Relaxed structures: GaAl6P7

In GaAl6P7, one Al atom in 12 (site 2 of 2) was replaced by Ti, Cd or In. All runs used one cell of 28 atoms, in which the atoms and the lattice relaxed.

Ti substituting for Al (site 2 of 2) in GaAl6P7 (R3), 1 in 12, spin-polarized, relaxed in r2SCAN (VASP):
28
Lattice="5.1503 -2.9919 6.3535 -5.1086 -2.968 6.3309 -0.0002 -5.9125 -6.32" pbc="T T T"
P 0.009 -5.917 -3.937
P -0.714 -8.039 -0.778
P 2.255 -5.558 -0.777
P -1.521 -4.229 -0.819
Al 1.486 -7.649 0.017
Al -2.178 -6.354 0.017
Ti 0.736 -3.818 0.01
P 1.477 -7.638 2.386
P -2.179 -6.351 2.39
P 0.763 -3.834 2.447
Al 0.762 -9.749 3.194
Al -2.898 -8.471 3.178
Al 3.672 -7.218 3.17
Ga 0.016 -5.952 3.202
Al -3.64 -4.642 3.155
Al 2.964 -3.401 3.203
Al -0.722 -2.122 3.168
P -3.646 -4.61 5.52
P 0.781 -9.745 5.569
P 0.005 -5.94 5.57
P 2.963 -3.416 5.57
Al 2.203 -5.519 6.346
Al -1.45 -4.238 6.339
Ga 0.041 -11.846 6.375
Al -0.68 -8.064 6.361
P -0.689 -8.067 8.731
P 2.233 -5.522 8.715
P -1.436 -4.255 8.714

Ti substituting for Al (site 2 of 2) in GaAl6P7 (R3), 1 in 12, spin-polarized, relaxed in PBEsol (VASP):
28
Lattice="5.1318 -2.9736 6.3347 -5.1109 -2.9615 6.3234 0 -5.9121 -6.3183" pbc="T T T"
P 0.005 -5.914 -3.947
P -0.72 -8.028 -0.786
P 2.227 -5.526 -0.789
P -1.496 -4.231 -0.808
Al 1.476 -7.629 0.008
Al -2.186 -6.349 0.015
Ti 0.732 -3.811 0.007
P 1.465 -7.618 2.376
P -2.181 -6.34 2.384
P 0.744 -3.822 2.416
Al 0.745 -9.73 3.177
Al -2.907 -8.458 3.16
Al 3.661 -7.198 3.156
Ga 0.008 -5.938 3.184
Al -3.645 -4.642 3.158
Al 2.945 -3.387 3.183
Al -0.729 -2.114 3.162
P 0.756 -9.73 5.55
P 0 -5.925 5.546
P -3.654 -4.622 5.528
P 2.949 -3.398 5.551
Ga 0.019 -11.827 6.348
Al -0.7 -8.042 6.34
Al 2.194 -5.501 6.329
Al -1.453 -4.226 6.323
P -0.71 -8.044 8.709
P 2.21 -5.504 8.697
P -1.447 -4.24 8.694

Cd substituting for Al (site 2 of 2) in GaAl6P7 (R3), 1 in 12, relaxed in r2SCAN (VASP):
28
Lattice="5.1333 -2.9657 6.3761 -5.1262 -2.9604 6.3728 0.001 -5.924 -6.3735" pbc="T T T"
P 0.01 -5.926 -3.981
P 2.292 -5.604 -0.862
P -1.6 -4.259 -0.864
P -0.724 -8.011 -0.785
Ga -5.12 -8.872 0.018
Al 1.484 -7.632 -0.007
Al -2.202 -6.347 0.024
Cd 0.733 -3.814 0.024
P 1.449 -7.618 2.366
P -2.197 -6.338 2.399
P 0.738 -3.809 2.536
Al 0.737 -9.735 3.185
Al -2.903 -8.478 3.17
Al 3.645 -7.208 3.171
Ga 0.001 -5.927 3.217
Al -3.659 -4.626 3.172
Al 2.941 -3.392 3.218
Al -0.731 -2.114 3.214
P -3.622 -4.526 5.515
P 0.745 -9.731 5.573
P -0.024 -5.934 5.59
P 2.958 -3.404 5.59
Al -0.722 -8.054 6.392
Al 2.183 -5.509 6.365
Al -1.457 -4.21 6.365
P 2.214 -5.485 8.739
P -1.452 -4.251 8.737
P -0.729 -8.048 8.768

Cd substituting for Al (site 2 of 2) in GaAl6P7 (R3), 1 in 12, relaxed in PBEsol (VASP):
28
Lattice="5.1256 -2.962 6.3731 -5.1173 -2.9561 6.3691 0.001 -5.9152 -6.3698" pbc="T T T"
P 0.011 -5.918 -3.984
P 2.278 -5.584 -0.857
P -1.581 -4.25 -0.86
P -0.723 -8 -0.787
Ga -5.109 -8.859 0.019
Al 1.483 -7.62 -0.005
Al -2.198 -6.335 0.028
Cd 0.733 -3.808 0.023
P 1.443 -7.604 2.367
P -2.188 -6.327 2.402
P 0.736 -3.809 2.519
Al 0.736 -9.72 3.186
Al -2.898 -8.465 3.17
Al 3.639 -7.2 3.171
Ga 0.003 -5.918 3.217
Al -3.653 -4.619 3.174
Al 2.934 -3.388 3.218
Al -0.728 -2.113 3.21
P -3.625 -4.531 5.519
P 0.744 -9.722 5.572
P -0.022 -5.927 5.58
P 2.959 -3.397 5.589
Al -0.721 -8.043 6.39
Al 2.181 -5.501 6.36
Al -1.456 -4.205 6.359
P 2.211 -5.477 8.732
P -1.449 -4.247 8.731
P -0.727 -8.037 8.764

In substituting for Al (site 2 of 2) in GaAl6P7 (R3), 1 in 12, relaxed in r2SCAN (VASP):
28
Lattice="5.1429 -2.9714 6.3502 -5.1413 -2.9705 6.3494 0 -5.9379 -6.3479" pbc="T T T"
P 0.006 -5.937 -3.961
P -0.723 -8.035 -0.78
P 2.295 -5.613 -0.84
P -1.599 -4.273 -0.841
Al 1.484 -7.662 -0.005
Al -2.221 -6.381 0.014
In 0.735 -3.818 0.002
P 1.455 -7.639 2.366
P -2.21 -6.36 2.39
P 0.736 -3.819 2.524
Al 0.734 -9.758 3.172
Al -2.919 -8.5 3.152
Al 3.653 -7.22 3.151
Ga -0.01 -5.957 3.201
Al -3.669 -4.642 3.153
Al 2.96 -3.397 3.201
Al -0.745 -2.107 3.198
P -3.634 -4.542 5.51
P 0.738 -9.757 5.553
P -0.026 -5.943 5.571
P 2.954 -3.415 5.569
Al 2.176 -5.514 6.34
Al -1.453 -4.216 6.34
Ga -0.004 -11.853 6.362
Al -0.709 -8.07 6.359
P -0.733 -8.068 8.736
P 2.211 -5.502 8.712
P -1.461 -4.259 8.712

In substituting for Al (site 2 of 2) in GaAl6P7 (R3), 1 in 12, relaxed in PBEsol (VASP):
28
Lattice="5.1387 -2.9697 6.3453 -5.1368 -2.9684 6.3443 0.0001 -5.933 -6.3424" pbc="T T T"
P 0.006 -5.932 -3.964
P -0.722 -8.029 -0.78
P 2.29 -5.605 -0.838
P -1.593 -4.271 -0.839
Al 1.483 -7.656 -0.004
Al -2.219 -6.377 0.018
In 0.735 -3.815 0.003
P 1.451 -7.63 2.367
P -2.202 -6.353 2.393
P 0.734 -3.821 2.519
Al -2.917 -8.492 3.148
Al 3.651 -7.217 3.148
Al 0.733 -9.75 3.171
Ga -0.007 -5.953 3.198
Al -3.666 -4.639 3.152
Al 2.957 -3.394 3.198
Al -0.744 -2.105 3.193
P -3.637 -4.54 5.51
P 0.737 -9.754 5.552
P -0.025 -5.939 5.561
P 2.956 -3.411 5.566
Al 2.175 -5.51 6.333
Al -1.452 -4.214 6.333
Ga -0.005 -11.844 6.357
Al -0.707 -8.063 6.355
P -0.732 -8.063 8.73
P 2.208 -5.498 8.705
P -1.459 -4.256 8.704
